Relaxed structures: VOF

A uniaxial stress strained VOF along [001]. Positive strain is tensile. Indices refer to the conventional cell of the ordered crystal (P21/c). The atoms and the rest of the lattice relaxed, so that the only stress is the imposed one.

VOF (P21/c), spin-polarized, relaxed in PBEsol (VASP):
{"group": "P2_1/c", "cell": {"a": 5.065, "b": 4.837, "c": 4.987, "beta": 101.57}, "sites": [["F", "4e", 0.0474, 0.7016, 0.8646], ["O", "4e", 0.4599, 0.2472, 0.9904], ["V", "4e", 0.303, 0.5268, 0.2055]]}

VOF (P21/c), -0.5% uniaxial strain along [001], spin-polarized, relaxed in PBEsol (VASP):
{"group": "P2_1/c", "cell": {"a": 5.071, "b": 4.846, "c": 4.962, "beta": 101.48}, "sites": [["F", "4e", 0.0481, 0.6989, 0.8621], ["O", "4e", 0.4601, 0.247, 0.9907], ["V", "4e", 0.303, 0.5271, 0.2053]]}

VOF (P21/c), +0.5% uniaxial strain along [001], spin-polarized, relaxed in PBEsol (VASP):
{"group": "P2_1/c", "cell": {"a": 5.058, "b": 4.83, "c": 5.012, "beta": 101.65}, "sites": [["F", "4e", 0.0471, 0.7029, 0.8659], ["O", "4e", 0.4594, 0.2473, 0.9902], ["V", "4e", 0.3033, 0.5267, 0.2057]]}

VOF (P21/c), +1% uniaxial strain along [001], spin-polarized, relaxed in PBEsol (VASP):
{"group": "P2_1/c", "cell": {"a": 5.05, "b": 4.822, "c": 5.037, "beta": 101.74}, "sites": [["F", "4e", 0.0467, 0.7043, 0.8674], ["O", "4e", 0.459, 0.2474, 0.9899], ["V", "4e", 0.3035, 0.5265, 0.2059]]}

VOF (P21/c), +1% uniaxial strain along [001], other dimensions held, spin-polarized, relaxed in PBEsol (VASP):
{"group": "P2_1/c", "cell": {"a": 5.067, "b": 4.838, "c": 5.037, "beta": 101.68}, "sites": [["F", "4e", 0.0479, 0.7015, 0.8657], ["O", "4e", 0.4593, 0.2472, 0.9901], ["V", "4e", 0.3037, 0.5267, 0.2056]]}
